Relaxed structures from a DFT study of Si on N's site in BN (F-43m)

They can include metastable forms and reference structures, such as a clean host or a free molecule. Learned potentials proposed many of the starting structures, and made any amorphous part.

A periodic cell (B64N63Si, charge +2, net moment 1 μB), relaxed in HSE06:
128
Lattice="-7.2194 0 7.2194 0 7.2194 7.2194 -7.2194 7.2194 0" pbc="T T T"
B -1.84 3.646 1.814
B -3.573 5.377 1.813
B -0.164 2.014 1.923
B -5.211 7.043 1.923
N -2.719 2.712 2.713
N -4.507 4.499 2.713
N -6.305 6.28 2.735
N -8.155 8.132 2.734
B -1.826 1.822 3.632
B -3.606 3.612 3.609
B -0.011 3.637 3.637
B -9.022 5.414 3.61
B -5.397 5.391 3.633
B -1.806 5.413 3.61
B -7.216 7.222 3.629
B -3.584 7.205 3.636
B -5.416 9.025 3.63
N -4.511 2.706 4.512
N -6.314 4.505 4.518
N -2.708 4.511 4.515
N -8.12 6.319 4.511
N -4.507 6.311 4.522
N -9.933 8.123 4.519
N -6.316 8.121 4.513
N -8.128 9.931 4.522
B -3.575 1.827 5.381
B -5.393 3.644 5.381
B -1.803 3.611 5.412
B -7.221 5.418 5.419
B -3.607 5.416 5.411
B -0.009 5.38 5.382
B -9.02 7.218 5.42
B -5.413 7.219 5.423
B -1.836 7.207 5.382
B -7.219 9.025 5.422
B -3.613 9.024 5.417
B -5.414 10.824 5.416
N -6.325 2.7 6.324
N -8.121 4.516 6.313
N -4.512 4.513 6.317
N -9.923 6.316 6.312
N -6.318 6.316 6.316
N -2.711 6.314 6.314
N -11.741 8.111 6.327
N -8.121 8.121 6.316
N -4.511 8.121 6.315
N -9.925 9.926 6.317
N -6.316 9.925 6.316
N -8.125 11.725 6.314
B -5.183 2.037 6.98
B -0.167 7.041 6.993
B -7.242 3.642 7.237
B -3.575 3.644 7.19
B -9.023 5.416 7.223
B -5.42 5.427 7.225
B -1.828 5.391 7.196
B -10.796 7.196 7.237
B -7.217 7.221 7.223
B -3.618 7.222 7.221
B -9.012 9.017 7.224
B -5.415 9.021 7.221
B -1.835 9.04 7.223
B -7.216 10.818 7.22
B -3.611 10.826 7.221
B -5.399 12.599 7.222
N -8.19 2.778 8.125
N -9.926 4.511 8.122
N -6.322 4.518 8.123
N -11.662 6.247 8.124
N -8.12 6.317 8.121
N -4.512 6.317 8.121
N -9.921 8.116 8.123
N -6.317 8.121 8.121
N -2.71 8.126 8.12
N -11.748 9.91 8.132
N -8.121 9.925 8.121
N -4.512 9.924 8.12
N -9.929 11.727 8.123
N -6.313 11.724 8.121
N -8.126 13.53 8.123
Si -13.588 8.073 8.203
B -5.436 3.64 9.042
B -7.225 5.425 9.031
B -3.616 5.421 9.027
B -9.013 7.212 9.03
B -5.418 7.221 9.023
B -1.83 7.232 9.031
B -10.801 9.002 9.04
B -7.217 9.019 9.023
B -3.619 9.027 9.027
B -9.018 10.821 9.027
B -5.41 10.818 9.027
B -7.205 12.607 9.031
N -8.128 4.524 9.933
N -9.915 6.31 9.932
N -6.317 6.319 9.927
N -8.121 8.121 9.926
N -4.514 8.121 9.927
N -9.924 9.924 9.923
N -6.317 9.924 9.926
N -11.731 11.734 9.923
N -8.119 11.728 9.923
N -9.928 13.537 9.925
N -11.685 8.11 9.963
N -13.547 9.979 9.967
B -5.418 5.416 10.828
B -7.223 7.215 10.82
B -3.614 7.221 10.827
B -9.021 9.02 10.828
B -5.417 9.021 10.818
B -10.829 10.828 10.83
B -7.217 10.823 10.828
N -8.125 6.312 11.726
N -9.926 8.119 11.732
N -6.318 8.119 11.726
N -11.731 9.925 11.73
N -8.119 9.925 11.728
N -13.538 11.732 11.731
N -9.925 11.732 11.727
N -11.731 13.538 11.727
B -5.424 7.208 12.603
B -7.228 9.013 12.603
B -9.026 10.831 12.632
B -10.827 12.63 12.632
N -8.152 8.122 13.501
N -9.932 9.929 13.53
N -11.729 11.723 13.53
N -13.534 13.498 13.496

A periodic cell (B64N63Si, charge +5), relaxed in DD-RSH-CAM:
128
Lattice="-7.2194 0 7.2194 0 7.2194 7.2194 -7.2194 7.2194 0" pbc="T T T"
B -1.857 3.651 1.826
B -3.568 5.361 1.827
B -0.361 1.999 1.999
B -5.218 6.856 2.001
N -2.714 2.715 2.712
N -4.505 4.505 2.712
N -6.327 6.291 2.714
N -8.147 8.11 2.713
B -3.609 3.61 3.612
B -1.802 5.416 3.628
B -7.225 7.213 3.643
B -1.857 1.833 3.652
B -0.087 3.695 3.695
B -5.387 5.361 3.653
B -3.522 7.13 3.696
B -5.424 9.015 3.75
N -4.506 2.713 4.505
N -6.318 4.511 4.509
N -2.704 4.514 4.515
N -8.121 6.316 4.507
N -4.503 6.307 4.518
N -9.927 8.12 4.51
N -6.323 8.114 4.527
N -8.131 9.935 4.518
B -3.57 1.829 5.366
B -5.392 3.649 5.366
B -1.804 3.626 5.42
B -7.221 5.418 5.419
B -3.593 5.415 5.42
B -0.019 5.402 5.405
B -9.02 7.216 5.419
B -5.409 7.211 5.444
B -1.815 7.199 5.404
B -7.227 9.029 5.444
B -3.611 9.012 5.435
B -5.426 10.827 5.435
N -6.328 2.717 6.287
N -8.123 4.508 6.316
N -4.505 4.518 6.308
N -9.93 6.315 6.316
N -6.315 6.316 6.315
N -2.703 6.316 6.316
N -11.721 8.109 6.288
N -8.122 8.123 6.314
N -4.513 8.116 6.318
N -9.92 9.933 6.308
N -6.322 9.925 6.319
N -8.122 11.734 6.316
B -5.237 1.982 6.87
B -3.532 3.687 7.14
B -0.165 7.053 7.054
B -7.227 3.642 7.213
B -9.02 5.418 7.218
B -5.41 5.442 7.212
B -1.816 5.402 7.199
B -10.796 7.21 7.213
B -7.215 7.223 7.224
B -3.618 7.22 7.223
B -8.996 9.028 7.212
B -5.418 9.02 7.228
B -1.843 9.012 7.214
B -7.218 10.82 7.222
B -3.622 10.816 7.22
B -5.426 12.595 7.214
N -8.15 2.715 8.112
N -9.927 4.511 8.121
N -6.324 4.529 8.114
N -11.723 6.289 8.112
N -8.122 6.316 8.122
N -4.514 6.319 8.116
N -9.91 8.114 8.113
N -6.319 8.12 8.119
N -2.714 8.12 8.12
N -11.742 9.915 8.1
N -8.119 9.924 8.116
N -4.515 9.923 8.121
N -9.925 11.731 8.116
N -6.317 11.724 8.12
N -8.107 13.551 8.124
Si -12.908 8.75 8.742
B -5.422 3.752 9.015
B -7.227 5.443 9.03
B -3.611 5.434 9.014
B -8.995 7.211 9.03
B -5.418 7.226 9.021
B -1.844 7.212 9.013
B -10.687 9.016 9.015
B -7.212 9.02 9.021
B -3.627 9.021 9.023
B -9.004 10.827 9.015
B -5.416 10.81 9.023
B -7.225 12.595 9.013
N -8.131 4.518 9.933
N -9.92 6.307 9.933
N -6.322 6.319 9.924
N -11.754 8.1 9.902
N -8.119 8.116 9.924
N -4.515 8.122 9.923
N -13.557 9.904 9.903
N -9.921 9.921 9.921
N -6.316 9.923 9.922
N -11.737 11.736 9.921
N -8.123 11.727 9.919
N -9.93 13.533 9.919
B -5.426 5.434 10.828
B -7.218 7.221 10.822
B -3.621 7.219 10.818
B -9.004 9.013 10.828
B -5.416 9.022 10.813
B -10.83 10.828 10.829
B -7.219 10.816 10.817
B -9.029 12.628 10.824
N -8.122 6.315 11.735
N -9.926 8.114 11.73
N -6.318 8.12 11.723
N -11.737 9.92 11.733
N -8.124 9.919 11.726
N -13.544 11.731 11.73
N -9.934 11.724 11.723
N -11.738 13.533 11.725
B -5.425 7.212 12.596
B -7.225 9.012 12.596
B -9.03 10.823 12.628
B -10.835 12.628 12.629
N -8.107 8.124 13.55
N -9.931 9.919 13.532
N -11.738 11.727 13.532
N -13.534 13.55 13.549

A periodic cell (B64N63Si, charge +4, net moment 1 μB), relaxed in DD-RSH-CAM:
128
Lattice="-7.2194 0 7.2194 0 7.2194 7.2194 -7.2194 7.2194 0" pbc="T T T"
B -1.849 3.654 1.824
B -3.564 5.367 1.824
B -0.237 2.045 1.994
B -5.177 6.978 1.994
N -2.715 2.712 2.712
N -4.504 4.501 2.712
N -6.31 6.296 2.719
N -8.135 8.125 2.714
B -1.843 1.838 3.646
B -3.605 3.612 3.609
B -0.031 3.649 3.646
B -9.023 5.413 3.61
B -5.382 5.372 3.647
B -1.807 5.409 3.609
B -7.213 7.221 3.646
B -3.57 7.184 3.646
B -5.418 9.019 3.646
N -4.507 2.71 4.508
N -6.314 4.508 4.514
N -2.706 4.511 4.512
N -8.117 6.319 4.508
N -4.505 6.309 4.516
N -9.929 8.122 4.513
N -6.316 8.12 4.514
N -8.127 9.931 4.516
B -3.564 1.841 5.37
B -9.025 3.61 5.413
B -1.805 3.61 5.407
B -5.38 3.654 5.371
B -7.217 5.422 5.422
B -3.608 5.412 5.407
B -0.034 5.367 5.37
B -9.015 7.219 5.422
B -5.413 7.218 5.429
B -1.85 7.181 5.37
B -7.218 9.023 5.429
B -3.617 9.022 5.422
B -5.415 10.819 5.422
N -6.321 2.705 6.321
N -8.119 4.514 6.314
N -4.507 4.516 6.311
N -9.923 6.318 6.314
N -6.315 6.317 6.316
N -2.711 6.311 6.311
N -11.737 8.113 6.326
N -8.12 8.122 6.316
N -4.512 8.119 6.316
N -9.921 9.929 6.311
N -6.317 9.924 6.316
N -8.125 11.724 6.311
B -5.165 2.056 6.961
B -0.251 6.965 6.959
B -7.229 3.655 7.229
B -3.564 3.654 7.175
B -9.017 5.42 7.222
B -5.417 5.432 7.222
B -1.849 5.367 7.175
B -10.783 7.206 7.231
B -7.215 7.222 7.224
B -3.627 7.222 7.222
B -9.005 9.019 7.222
B -5.417 9.019 7.224
B -1.849 9.034 7.23
B -7.215 10.808 7.222
B -3.615 10.821 7.222
B -5.403 12.586 7.23
N -8.164 2.751 8.123
N -9.926 4.511 8.121
N -6.319 4.52 8.121
N -11.686 6.27 8.124
N -8.12 6.317 8.121
N -4.512 6.317 8.119
N -9.918 8.117 8.121
N -6.316 8.12 8.12
N -2.714 8.123 8.121
N -11.742 9.915 8.129
N -8.12 9.923 8.119
N -4.512 9.923 8.121
N -9.926 11.73 8.122
N -6.313 11.721 8.121
N -8.109 13.546 8.129
Si -13.536 8.117 8.183
B -5.427 3.652 9.028
B -7.222 5.432 9.027
B -3.619 5.424 9.025
B -9.006 7.215 9.027
B -5.419 7.223 9.022
B -1.846 7.231 9.027
B -10.786 9.009 9.027
B -7.213 9.018 9.022
B -3.626 9.026 9.027
B -9.013 10.817 9.025
B -5.41 10.809 9.027
B -7.204 12.589 9.028
N -8.127 4.52 9.931
N -9.917 6.309 9.931
N -6.318 6.318 9.926
N -11.715 8.115 9.935
N -8.119 8.119 9.926
N -4.513 8.122 9.926
N -13.541 9.943 9.936
N -9.925 9.922 9.922
N -6.314 9.922 9.926
N -11.734 11.731 9.922
N -8.117 11.729 9.922
N -9.926 13.539 9.922
B -5.417 5.422 10.823
B -7.218 7.219 10.813
B -3.618 7.221 10.823
B -9.014 9.02 10.823
B -5.414 9.022 10.813
B -10.828 10.828 10.83
B -7.215 10.818 10.823
N -8.125 6.311 11.728
N -9.923 8.119 11.733
N -6.316 8.12 11.726
N -11.734 9.922 11.727
N -8.117 9.922 11.731
N -13.537 11.733 11.733
N -9.926 11.73 11.727
N -11.734 13.539 11.732
B -5.419 7.222 12.596
B -7.213 9.019 12.595
B -10.826 12.63 12.633
N -8.116 8.127 13.544
N -9.928 9.923 13.534
N -11.733 11.727 13.534
N -13.53 13.537 13.542

A periodic cell (B64N63Si, charge +3), relaxed in DD-RSH-CAM:
128
Lattice="-7.2194 0 7.2194 0 7.2194 7.2194 -7.2194 7.2194 0" pbc="T T T"
B -1.838 0.021 1.816
B -3.622 1.81 1.811
B -1.847 3.653 1.814
B -3.566 5.369 1.814
B -0.206 2.021 1.916
B -5.206 7.002 1.918
N -2.717 2.713 2.713
N -4.503 4.498 2.714
N -6.302 6.276 2.732
N -8.152 8.133 2.726
B -1.831 1.826 3.635
B -3.606 3.611 3.608
B -0.019 3.638 3.635
B -9.023 5.414 3.61
B -5.394 5.383 3.636
B -1.807 5.41 3.608
B -7.213 7.22 3.633
B -3.581 7.196 3.635
B -5.417 9.019 3.632
N -4.508 2.708 4.512
N -6.315 4.505 4.517
N -2.707 4.51 4.513
N -8.118 6.319 4.507
N -4.505 6.309 4.517
N -9.932 8.121 4.517
N -6.316 8.12 4.51
N -8.126 9.931 4.517
B -3.566 1.835 5.374
B -9.026 3.611 5.414
B -1.803 3.608 5.405
B -5.386 3.652 5.374
B -7.218 5.421 5.419
B -3.61 5.414 5.405
B -0.027 5.369 5.373
B -9.016 7.218 5.42
B -5.413 7.217 5.423
B -1.848 7.187 5.373
B -7.219 9.023 5.423
B -3.616 9.023 5.419
B -5.414 10.819 5.419
N -6.321 2.707 6.321
N -8.12 4.517 6.31
N -4.507 4.516 6.314
N -9.921 6.317 6.311
N -6.315 6.317 6.315
N -2.71 6.312 6.314
N -11.74 8.113 6.329
N -8.12 8.121 6.316
N -4.512 8.12 6.316
N -9.922 9.929 6.314
N -6.317 9.924 6.315
N -8.124 11.724 6.314
B -5.17 2.054 6.962
B -0.247 6.967 6.958
B -3.569 3.65 7.182
B -7.24 3.653 7.234
B -9.02 5.417 7.222
B -5.419 5.43 7.223
B -1.845 5.37 7.181
B -10.787 7.195 7.236
B -7.216 7.221 7.223
B -3.624 7.224 7.223
B -9.009 9.016 7.223
B -5.416 9.02 7.223
B -1.846 9.045 7.235
B -7.213 10.811 7.223
B -3.612 10.823 7.222
B -5.391 12.588 7.235
N -8.196 2.783 8.122
N -9.926 4.51 8.119
N -6.321 4.521 8.122
N -11.655 6.237 8.124
N -8.12 6.317 8.121
N -4.513 6.318 8.121
N -9.918 8.115 8.122
N -6.316 8.12 8.121
N -2.714 8.126 8.122
N -11.747 9.911 8.131
N -8.12 9.922 8.12
N -4.512 9.924 8.121
N -9.925 11.73 8.124
N -6.311 11.72 8.122
N -8.103 13.551 8.131
Si -13.538 8.115 8.214
B -5.436 3.645 9.036
B -7.225 5.428 9.03
B -3.619 5.424 9.028
B -9.01 7.211 9.03
B -5.418 7.223 9.024
B -10.794 9.001 9.036
B -7.214 9.018 9.024
B -9.013 10.817 9.028
B -5.407 10.813 9.03
B -7.196 12.595 9.037
N -8.129 4.523 9.933
N -9.915 6.308 9.933
N -6.318 6.319 9.927
N -11.697 8.107 9.947
N -8.118 8.119 9.927
N -4.513 8.122 9.927
N -9.924 9.922 9.923
N -6.314 9.922 9.927
N -13.548 9.963 9.949
N -11.734 11.733 9.923
N -8.118 11.727 9.923
N -9.927 13.539 9.922
B -5.417 5.421 10.827
B -7.218 7.218 10.817
B -3.617 7.221 10.827
B -9.015 9.02 10.826
B -5.413 9.022 10.817
B -10.829 10.827 10.829
B -7.215 10.819 10.827
N -8.124 6.313 11.731
N -9.919 8.12 11.736
N -6.316 8.12 11.728
N -11.733 9.922 11.726
N -8.117 9.921 11.734
N -13.537 11.736 11.736
N -9.926 11.73 11.726
N -11.735 13.539 11.734
B -5.42 7.222 12.603
B -7.212 9.019 12.602
B -10.826 12.63 12.633
N -8.114 8.127 13.546
N -9.93 9.924 13.53
N -11.732 11.724 13.53
N -13.531 13.535 13.542

A periodic cell (B64N63Si, charge +2, net moment 3 μB), relaxed in DD-RSH-CAM:
128
Lattice="-7.2194 0 7.2194 0 7.2194 7.2194 -7.2194 7.2194 0" pbc="T T T"
B -1.834 3.639 1.815
B -3.579 5.383 1.815
B -0.189 1.993 1.995
B -5.224 7.028 1.995
N -2.711 2.71 2.709
N -4.507 4.506 2.71
N -6.313 6.286 2.734
N -8.15 8.122 2.734
B -1.834 1.818 3.64
B -3.608 3.609 3.61
B -0.013 3.639 3.64
B -5.4 5.382 3.64
B -1.805 5.412 3.61
B -7.218 7.217 3.638
B -3.578 7.204 3.64
B -5.414 9.023 3.639
N -4.507 2.71 4.505
N -6.315 4.511 4.51
N -2.706 4.511 4.51
N -8.12 6.316 4.513
N -4.506 6.311 4.516
N -9.926 8.12 4.51
N -6.316 8.12 4.515
N -8.126 9.93 4.516
B -3.58 1.816 5.384
B -9.024 3.609 5.414
B -5.402 3.637 5.385
B -1.805 3.61 5.414
B -10.827 5.412 5.414
B -7.218 5.417 5.419
B -3.607 5.412 5.414
B -0.01 5.384 5.384
B -9.019 7.218 5.419
B -5.412 7.216 5.424
B -1.833 7.206 5.384
B -7.22 9.024 5.424
B -3.613 9.022 5.419
B -5.415 10.823 5.419
N -6.313 2.736 6.286
N -8.12 4.513 6.316
N -4.507 4.515 6.31
N -9.923 6.316 6.316
N -6.315 6.316 6.316
N -2.711 6.312 6.31
N -11.701 8.122 6.286
N -8.121 8.121 6.316
N -4.512 8.119 6.316
N -9.921 9.929 6.31
N -6.317 9.925 6.316
N -8.125 11.725 6.31
B -5.229 1.988 7.035
B -0.183 7.033 7.035
B -7.219 3.636 7.219
B -3.579 3.638 7.204
B -9.02 5.417 7.221
B -5.412 5.422 7.218
B -1.834 5.383 7.204
B -10.8 7.217 7.22
B -7.216 7.22 7.221
B -3.617 7.216 7.218
B -9.015 9.025 7.218
B -5.416 9.02 7.221
B -1.832 9.024 7.219
B -7.22 10.819 7.218
B -3.612 10.824 7.221
B -5.413 12.604 7.219
N -8.149 2.734 8.124
N -9.926 4.511 8.122
N -6.316 4.516 8.12
N -11.703 6.287 8.124
N -8.12 6.316 8.121
N -4.512 6.316 8.12
Si -13.535 8.12 8.124
N -9.921 8.12 8.12
N -6.316 8.12 8.12
N -2.711 8.12 8.12
N -8.12 9.925 8.12
N -4.512 9.924 8.121
N -11.7 9.956 8.119
N -9.926 11.73 8.121
N -6.316 11.725 8.12
N -8.151 13.504 8.119
B -5.413 3.638 9.025
B -7.22 5.422 9.026
B -3.613 5.417 9.024
B -9.014 7.216 9.026
B -5.416 7.22 9.023
B -1.833 7.217 9.025
B -10.799 9.024 9.025
B -7.217 9.021 9.023
B -3.618 9.024 9.026
B -9.019 10.823 9.025
B -5.412 10.818 9.026
B -7.219 12.603 9.025
N -8.125 4.516 9.929
N -9.921 6.311 9.929
N -6.317 6.316 9.924
N -8.12 8.119 9.924
N -4.512 8.121 9.924
N -9.923 9.924 9.925
N -6.315 9.924 9.924
N -11.732 11.733 9.925
N -8.12 11.727 9.925
N -9.929 13.535 9.925
N -11.702 8.118 9.954
N -13.538 9.954 9.954
B -5.415 5.418 10.826
B -7.22 7.216 10.821
B -3.613 7.219 10.826
B -9.019 9.022 10.825
B -5.412 9.024 10.821
B -10.827 10.829 10.83
B -7.217 10.823 10.826
B -9.024 12.631 10.83
N -8.125 6.311 11.724
N -9.926 8.12 11.729
N -6.316 8.12 11.725
N -11.731 9.925 11.732
N -8.12 9.925 11.728
N -13.536 11.73 11.729
N -9.926 11.73 11.73
N -11.731 13.535 11.728
B -5.413 7.217 12.606
B -7.219 9.023 12.606
N -8.151 8.118 13.505
N -9.928 9.925 13.535
N -11.731 11.727 13.535
N -13.538 13.505 13.505

A periodic cell (B64N63Si, charge +1, net moment 2 μB), relaxed in DD-RSH-CAM:
128
Lattice="-7.2194 0 7.2194 0 7.2194 7.2194 -7.2194 7.2194 0" pbc="T T T"
B -3.615 1.807 1.809
B -5.409 3.602 1.809
B -1.835 3.64 1.807
B -3.578 5.381 1.807
B -0.169 1.979 1.92
B -5.244 7.043 1.921
N -2.716 2.711 2.712
N -4.506 4.501 2.712
N -6.305 6.269 2.742
N -8.163 8.131 2.74
B -1.827 1.81 3.632
B -3.608 3.608 3.611
B -0.005 3.632 3.632
B -9.023 5.413 3.61
B -5.408 5.389 3.632
B -1.804 5.413 3.611
B -7.217 7.218 3.621
B -3.586 7.211 3.632
B -5.415 9.022 3.622
N -4.509 2.708 4.509
N -6.315 4.508 4.513
N -2.706 4.511 4.513
N -8.12 6.316 4.51
N -4.506 6.311 4.518
N -9.928 8.121 4.513
N -6.316 8.12 4.51
N -8.126 9.93 4.518
B -3.582 1.81 5.39
B -9.025 3.61 5.414
B -5.409 3.636 5.389
B -7.219 5.417 5.415
B -3.609 5.413 5.414
B -0.004 5.386 5.389
B -9.02 7.218 5.416
B -5.412 7.217 5.417
B -1.83 7.212 5.39
B -7.22 9.024 5.417
B -3.612 9.023 5.416
B -9.023 10.827 5.414
B -5.413 10.824 5.415
N -6.316 2.737 6.287
N -8.122 4.517 6.312
N -4.508 4.516 6.314
N -9.92 6.314 6.312
N -6.316 6.317 6.315
N -2.71 6.313 6.314
N -11.703 8.12 6.289
N -8.12 8.12 6.315
N -4.512 8.12 6.315
N -9.922 9.928 6.314
N -6.316 9.924 6.315
N -8.124 11.725 6.314
B -5.24 1.981 7.039
B -0.173 7.04 7.039
B -7.232 3.634 7.224
B -3.584 3.634 7.211
B -9.022 5.415 7.22
B -5.415 5.42 7.22
B -1.829 5.387 7.211
B -10.804 7.204 7.225
B -7.218 7.219 7.22
B -3.615 7.219 7.22
B -9.017 9.021 7.22
B -5.414 9.022 7.221
B -1.828 9.037 7.224
B -7.217 10.821 7.22
B -3.61 10.826 7.22
B -5.4 12.606 7.224
N -8.185 2.771 8.125
N -9.926 4.511 8.121
N -6.319 4.516 8.121
N -11.666 6.25 8.125
N -8.12 6.316 8.12
N -4.512 6.317 8.12
N -9.921 8.117 8.121
N -6.316 8.12 8.12
N -2.711 8.123 8.121
N -8.12 9.924 8.12
N -4.512 9.924 8.12
N -11.705 9.952 8.122
N -9.926 11.73 8.123
N -6.313 11.724 8.121
N -8.146 13.508 8.121
Si -13.535 8.12 8.158
B -5.422 3.631 9.032
B -7.223 5.42 9.028
B -3.613 5.418 9.027
B -9.018 7.214 9.028
B -5.415 7.22 9.024
B -1.825 7.226 9.032
B -10.808 9.014 9.032
B -7.217 9.021 9.024
B -9.019 10.823 9.027
B -7.21 12.61 9.033
N -8.126 4.521 9.931
N -9.917 6.31 9.931
N -6.317 6.317 9.926
N -8.119 8.12 9.926
N -4.513 8.121 9.926
N -9.922 9.924 9.925
N -6.315 9.923 9.926
N -11.731 11.734 9.925
N -8.12 11.726 9.925
N -9.929 13.535 9.925
N -11.688 8.11 9.96
N -13.546 9.971 9.961
B -5.415 5.416 10.829
B -7.22 7.217 10.825
B -3.611 7.219 10.828
B -9.021 9.021 10.828
B -5.412 9.024 10.825
B -10.828 10.828 10.829
B -7.217 10.825 10.829
N -8.123 6.313 11.729
N -9.923 8.12 11.732
N -6.316 8.12 11.728
N -11.731 9.925 11.729
N -8.121 9.925 11.728
N -13.536 11.732 11.732
N -9.926 11.73 11.728
N -11.731 13.535 11.728
B -5.413 7.216 12.614
B -7.219 9.024 12.614
B -10.826 12.63 12.633
N -8.149 8.121 13.508
N -9.931 9.926 13.531
N -11.729 11.724 13.531
N -13.535 13.504 13.507

A periodic cell (B64N63Si, charge -1), relaxed in DD-RSH-CAM:
128
Lattice="-7.2194 0 7.2194 0 7.2194 7.2194 -7.2194 7.2194 0" pbc="T T T"
B -3.607 1.804 1.806
B -5.413 3.61 1.806
B -0.127 1.931 1.935
B -5.285 7.09 1.935
N -2.714 2.708 2.708
N -4.508 4.503 2.708
N -6.311 6.262 2.759
N -8.175 8.126 2.759
B -5.412 1.805 3.611
B -7.22 3.609 3.611
B -3.61 3.607 3.608
B -9.024 5.412 3.611
B -5.421 5.395 3.628
B -10.827 7.216 3.611
B -7.221 7.215 3.614
B -9.042 9.015 3.628
B -5.411 9.025 3.614
N -4.508 2.709 4.502
N -6.316 4.511 4.51
N -2.706 4.511 4.51
N -8.123 6.313 4.516
N -4.508 6.313 4.518
N -9.926 8.12 4.51
N -6.316 8.12 4.513
N -8.124 9.928 4.518
B -9.024 3.609 5.415
B -5.421 3.627 5.396
B -10.828 5.413 5.415
B -7.221 5.412 5.414
B -3.611 5.415 5.416
B -9.024 7.216 5.414
B -5.412 7.217 5.413
B -10.809 9.015 5.396
B -7.22 9.024 5.413
B -9.021 10.826 5.416
N -6.31 2.759 6.262
N -8.123 4.516 6.313
N -4.508 4.519 6.312
N -9.921 6.313 6.313
N -6.317 6.316 6.316
N -2.714 6.312 6.312
N -11.677 8.126 6.261
N -8.12 8.119 6.316
N -4.512 8.121 6.316
N -9.918 9.928 6.312
N -6.315 9.925 6.316
N -8.124 11.722 6.312
B -5.284 1.933 7.092
B -0.129 7.088 7.092
B -10.827 3.609 7.218
B -7.22 3.611 7.217
B -9.025 5.412 7.218
B -5.413 5.411 7.218
B -10.825 7.216 7.217
B -7.219 7.217 7.219
B -3.607 7.217 7.218
B -9.025 9.024 7.218
B -5.413 9.024 7.219
B -1.807 9.025 7.217
B -10.809 10.847 7.228
B -7.22 10.829 7.218
B -9.043 12.613 7.228
B -5.412 12.629 7.217
N -8.173 2.758 8.126
N -9.926 4.511 8.121
N -6.316 4.512 8.12
N -11.678 6.263 8.125
N -8.12 6.316 8.119
N -4.512 6.316 8.121
Si -13.535 8.12 8.12
N -9.924 8.121 8.12
N -6.316 8.12 8.12
N -2.708 8.12 8.12
N -8.12 9.925 8.121
N -4.512 9.925 8.119
N -11.676 9.98 8.114
N -9.926 11.73 8.121
N -6.316 11.728 8.12
N -8.176 13.48 8.114
B -9.041 3.626 9.017
B -10.811 5.395 9.017
B -7.22 5.412 9.025
B -9.025 7.217 9.026
B -5.413 7.217 9.025
B -10.824 9.025 9.027
B -7.219 9.024 9.025
B -12.63 10.831 9.027
B -9.024 10.828 9.027
B -10.828 12.632 9.027
B -7.221 12.629 9.027
B -9.027 14.435 9.027
N -8.124 4.518 9.928
N -9.918 6.313 9.928
N -6.315 6.316 9.925
N -8.12 8.121 9.924
N -4.512 8.12 9.924
N -9.92 9.928 9.928
N -6.317 9.925 9.924
N -11.728 11.735 9.928
N -8.123 11.725 9.928
N -9.931 13.532 9.928
N -11.677 8.115 9.979
N -13.541 9.979 9.978
B -9.022 5.415 10.827
B -10.81 7.226 10.848
B -7.22 7.217 10.831
B -9.024 9.025 10.831
B -14.43 10.846 10.848
B -10.828 10.828 10.831
B -12.631 12.632 10.831
N -8.124 6.312 11.722
N -9.926 8.12 11.73
N -6.316 8.12 11.728
N -11.728 9.928 11.735
N -8.123 9.928 11.725
N -13.535 11.73 11.73
N -9.926 11.73 11.73
N -11.728 13.532 11.725
B -9.042 7.226 12.615
B -10.827 9.025 12.634
B -7.221 9.025 12.631
B -12.631 10.829 12.634
B -14.43 12.614 12.615
B -12.631 14.435 12.631
N -8.174 8.114 13.481
N -9.931 9.928 13.532
N -11.728 11.725 13.532
N -13.541 13.481 13.481
